Relaxed structures: ScPd2Sn

In ScPd2Sn, one Sc atom in 8 was replaced by Ti, Ta or W. All runs used one cell of 32 atoms, in which the atoms and the lattice relaxed.

ScPd2Sn (Fm-3m), relaxed in r2SCAN:
{"group": "Fm-3m", "cell": {"a": 6.54}, "sites": [["Pd", "8c", 0.25, 0.25, 0.25], ["Sc", "4a", 0, 0, 0], ["Sn", "4b", 0, 0, 0.5]]}

ScPd2Sn (Fm-3m), relaxed in r2SCAN+SOC:
{"group": "Fm-3m", "cell": {"a": 6.539}, "sites": [["Pd", "8c", 0.25, 0.25, 0.25], ["Sc", "4a", 0, 0, 0], ["Sn", "4b", 0, 0, 0.5]]}

Ti substituting for Sc in ScPd2Sn (Fm-3m), 1 in 8, relaxed in r2SCAN:
{"group": "Fm-3m", "cell": {"a": 13.056}, "sites": [["Pd", "32f", 0.1199, 0.1199, 0.1199], ["Pd", "32f", 0.1247, 0.1247, 0.3753], ["Sc", "4b", 0, 0, 0.5], ["Sc", "24d", 0, 0.25, 0.25], ["Sn", "8c", 0.25, 0.25, 0.25], ["Sn", "24e", 0, 0, 0.2507], ["Ti", "4a", 0, 0, 0]]}

Ti substituting for Sc in ScPd2Sn (Fm-3m), 1 in 8, relaxed in PBEsol:
{"group": "Fm-3m", "cell": {"a": 12.962}, "sites": [["Pd", "32f", 0.1207, 0.1207, 0.1207], ["Pd", "32f", 0.1247, 0.1247, 0.3753], ["Sc", "4b", 0, 0, 0.5], ["Sc", "24d", 0, 0.25, 0.25], ["Sn", "8c", 0.25, 0.25, 0.25], ["Sn", "24e", 0, 0, 0.2505], ["Ti", "4a", 0, 0, 0]]}

Ti substituting for Sc in ScPd2Sn (Fm-3m), 1 in 8, relaxed in r2SCAN+SOC:
{"group": "Fm-3m", "cell": {"a": 13.054}, "sites": [["Pd", "32f", 0.1199, 0.1199, 0.1199], ["Pd", "32f", 0.1247, 0.1247, 0.3753], ["Sc", "4b", 0, 0, 0.5], ["Sc", "24d", 0, 0.25, 0.25], ["Sn", "8c", 0.25, 0.25, 0.25], ["Sn", "24e", 0, 0, 0.2507], ["Ti", "4a", 0, 0, 0]]}

Ta substituting for Sc in ScPd2Sn (Fm-3m), 1 in 8, relaxed in r2SCAN:
{"group": "Fm-3m", "cell": {"a": 13.078}, "sites": [["Pd", "32f", 0.1198, 0.1198, 0.1198], ["Pd", "32f", 0.1245, 0.1245, 0.3755], ["Sc", "4b", 0, 0, 0.5], ["Sc", "24d", 0, 0.25, 0.25], ["Sn", "8c", 0.25, 0.25, 0.25], ["Sn", "24e", 0, 0, 0.2517], ["Ta", "4a", 0, 0, 0]]}

Ta substituting for Sc in ScPd2Sn (Fm-3m), 1 in 8, relaxed in PBEsol:
{"group": "Fm-3m", "cell": {"a": 12.985}, "sites": [["Pd", "32f", 0.1205, 0.1205, 0.1205], ["Pd", "32f", 0.1246, 0.1246, 0.3754], ["Sc", "4b", 0, 0, 0.5], ["Sc", "24d", 0, 0.25, 0.25], ["Sn", "8c", 0.25, 0.25, 0.25], ["Sn", "24e", 0, 0, 0.2515], ["Ta", "4a", 0, 0, 0]]}

Ta substituting for Sc in ScPd2Sn (Fm-3m), 1 in 8, relaxed in r2SCAN+SOC:
{"group": "Fm-3m", "cell": {"a": 13.076}, "sites": [["Pd", "32f", 0.1197, 0.1197, 0.1197], ["Pd", "32f", 0.1246, 0.1246, 0.3754], ["Sc", "4b", 0, 0, 0.5], ["Sc", "24d", 0, 0.25, 0.25], ["Sn", "8c", 0.25, 0.25, 0.25], ["Sn", "24e", 0, 0, 0.2518], ["Ta", "4a", 0, 0, 0]]}

W substituting for Sc in ScPd2Sn (Fm-3m), 1 in 8, relaxed in r2SCAN:
{"group": "Fm-3m", "cell": {"a": 13.057}, "sites": [["Pd", "32f", 0.1203, 0.1203, 0.1203], ["Pd", "32f", 0.1239, 0.1239, 0.3761], ["Sc", "4b", 0, 0, 0.5], ["Sc", "24d", 0, 0.25, 0.25], ["Sn", "8c", 0.25, 0.25, 0.25], ["Sn", "24e", 0, 0, 0.2501], ["W", "4a", 0, 0, 0]]}

W substituting for Sc in ScPd2Sn (Fm-3m), 1 in 8, relaxed in PBEsol:
{"group": "Fm-3m", "cell": {"a": 12.966}, "sites": [["Pd", "32f", 0.1209, 0.1209, 0.1209], ["Pd", "32f", 0.124, 0.124, 0.376], ["Sc", "4b", 0, 0, 0.5], ["Sc", "24d", 0, 0.25, 0.25], ["Sn", "8c", 0.25, 0.25, 0.25], ["Sn", "24e", 0, 0, 0.2499], ["W", "4a", 0, 0, 0]]}

W substituting for Sc in ScPd2Sn (Fm-3m), 1 in 8, relaxed in r2SCAN+SOC:
{"group": "Fm-3m", "cell": {"a": 13.056}, "sites": [["Pd", "32f", 0.1201, 0.1201, 0.1201], ["Pd", "32f", 0.124, 0.124, 0.376], ["Sc", "4b", 0, 0, 0.5], ["Sc", "24d", 0, 0.25, 0.25], ["Sn", "8c", 0.25, 0.25, 0.25], ["Sn", "24e", 0, 0, 0.2503], ["W", "4a", 0, 0, 0]]}
